Relaxed structures: LaY3Al8

One point defect at a time was put into LaY3Al8: Y vacancy (next to 12 Al and 4 Y); La-on-Y antisite (next to 12 Al and 4 Y); La-on-Y antisite (next to 12 Al, 2 La and 2 Y). The perfect cell has 24 atoms. Its lattice was held, and the atoms relaxed.

A neutral Y vacancy (next to 12 Al and 4 Y) in LaY3Al8 (P-4m2), 24-atom cell, relaxed in PBE (VASP):
{"group": "I-42m", "cell": {"a": 7.942, "c": 15.909}, "sites": [["Al", "8i", 0.1223, 0.1223, 0.6874], ["Al", "8i", 0.1282, 0.1282, 0.1883], ["Al", "16j", 0.1189, 0.3706, 0.5633], ["La", "4d", 0, 0.5, 0.25], ["Y", "2b", 0, 0, 0.5], ["Y", "8i", 0.2317, 0.2317, 0.8844]]}

A neutral La-on-Y antisite (next to 12 Al and 4 Y) in LaY3Al8 (P-4m2), 24-atom cell, relaxed in PBE (VASP):
{"group": "I-42m", "cell": {"a": 7.942, "c": 15.909}, "sites": [["Al", "8i", 0.1232, 0.1232, 0.6854], ["Al", "8i", 0.1253, 0.1253, 0.1876], ["Al", "16j", 0.1228, 0.3715, 0.5615], ["La", "2a", 0, 0, 0], ["La", "4d", 0, 0.5, 0.25], ["Y", "2b", 0, 0, 0.5], ["Y", "8i", 0.2493, 0.2493, 0.3753]]}

A neutral La-on-Y antisite (next to 12 Al, 2 La and 2 Y) in LaY3Al8 (P-4m2), 24-atom cell, relaxed in PBE (VASP):
{"group": "Fmm2", "cell": {"a": 11.232, "b": 11.232, "c": 15.909}, "sites": [["Al", "8c", 0, 0.1233, 0.6855], ["Al", "8c", 0, 0.1253, 0.1877], ["Al", "8d", 0.1247, 0, 0.3111], ["Al", "8d", 0.1293, 0, 0.8078], ["Al", "16e", 0.1269, 0.2477, 0.5655], ["Al", "16e", 0.2459, 0.1243, 0.4385], ["La", "4a", 0, 0, 0.9977], ["La", "8c", 0, 0.2461, 0.876], ["Y", "4a", 0, 0, 0.5009], ["Y", "8b", 0.25, 0.25, 0.2493], ["Y", "8d", 0.2497, 0, 0.1253]]}
